Hf6VCrMn8 (I4/mmm)

Hf6VCrMn8 was derived from Ti3VMn4 (P4/mmm) by replacing 50% of the V by Cr in an ordered pattern, then replacing Ti by Hf.

Structure relaxed by PBEsol in a DFT program. Relaxed separately: the machine-learned potential PET-OMat-S.

Computing times, on virtual CPUs of a shared AMD EPYC server
Method | k-points | One run
PBEsol | 7×7×7 | 2.8 min on 2 CPUs
r2SCAN | 7×7×7 | 6 min on 2 CPUs
PET-OMat-S | n/a | under 1 s on 1 CPU
PBEsol+DMFT (w2dynamics) | 8×8×8 | not given
One run is the wall time to compute the 16-atom cell from scratch, at fixed geometry with those k-points, plus any analysis of its bands, orbitals and charges, which differs between methods. DMFT's k-points and times are for primitive cells, which can have fewer atoms, and one run covers its bands and all the iterations of its loop.

The formation energy's elemental references include antiferromagnetic fcc Mn. The spins were started parallel, and another order may lie lower.

data_Hf6VCrMn8
_symmetry_space_group_name_H-M 'I4/mmm'
_symmetry_Int_Tables_number 139
_cell_length_a 4.297
_cell_length_b 4.297
_cell_length_c 24.561
_cell_angle_alpha 90
_cell_angle_beta 90
_cell_angle_gamma 90
loop_
_atom_site_label
_atom_site_fract_x
_atom_site_fract_y
_atom_site_fract_z
Hf1 0 0 0.25
Hf2 0 0 0.1215
Hf3 0 0 0.3784
Cr1 0 0 0
V1 0 0 0.5
Mn1 0 0.5 0.1847
Mn2 0 0.5 0.0541

Property | Method and value
Formation energy (eV/atom) | PET-OMat-S gives −0.119
Volume per atom (Å³) | PET-OMat-S gives 14.91
Bulk modulus (GPa) | PET-OMat-S gives 126

Dynamical mean-field theory (PBEsol+DMFT in w2dynamics; U = 4.5 eV and J = 0.7 eV on Cr d; U = 6 eV and J = 0.76 eV on Mn d; U = 4.9 eV and J = 0.64 eV on V d) describes the paramagnet at 600 K. Such results depend on U and J. The paramagnet is a Fermi liquid. It has a mass enhancement of 1.4 and no large unscreened d moment.

At 0 K, PBEsol finds no imaginary vibration at the zone centre.